Relaxed structures: TiNiGe

In TiNiGe, every Ti atom was replaced by Zr or Hf. Each began in the structure of TiNiGe, and the atoms and the lattice relaxed within its symmetry.

TiNiGe (F-43m), relaxed in PBE (GPAW):
{"group": "F-43m", "cell": {"a": 5.663}, "sites": [["Ge", "4a", 0, 0, 0], ["Ni", "4d", 0.25, 0.25, 0.75], ["Ti", "4b", 0, 0, 0.5]]}

ZrNiGe (F-43m), relaxed in PBE (GPAW):
{"group": "F-43m", "cell": {"a": 5.888}, "sites": [["Ge", "4a", 0, 0, 0], ["Ni", "4d", 0.25, 0.25, 0.75], ["Zr", "4b", 0, 0, 0.5]]}

ZrNiGe (F-43m), held on the lattice of TiNiGe, spin-polarized, relaxed in PBEsol (VASP):
{"group": "F-43m", "cell": {"a": 5.592}, "sites": [["Ge", "4a", 0, 0, 0], ["Ni", "4d", 0.25, 0.25, 0.75], ["Zr", "4b", 0, 0, 0.5]]}

ZrNiGe (F-43m), held on the lattice of TiNiGe, spin-polarized, relaxed in PBE (GPAW):
{"group": "F-43m", "cell": {"a": 5.663}, "sites": [["Ge", "4a", 0, 0, 0], ["Ni", "4d", 0.25, 0.25, 0.75], ["Zr", "4b", 0, 0, 0.5]]}
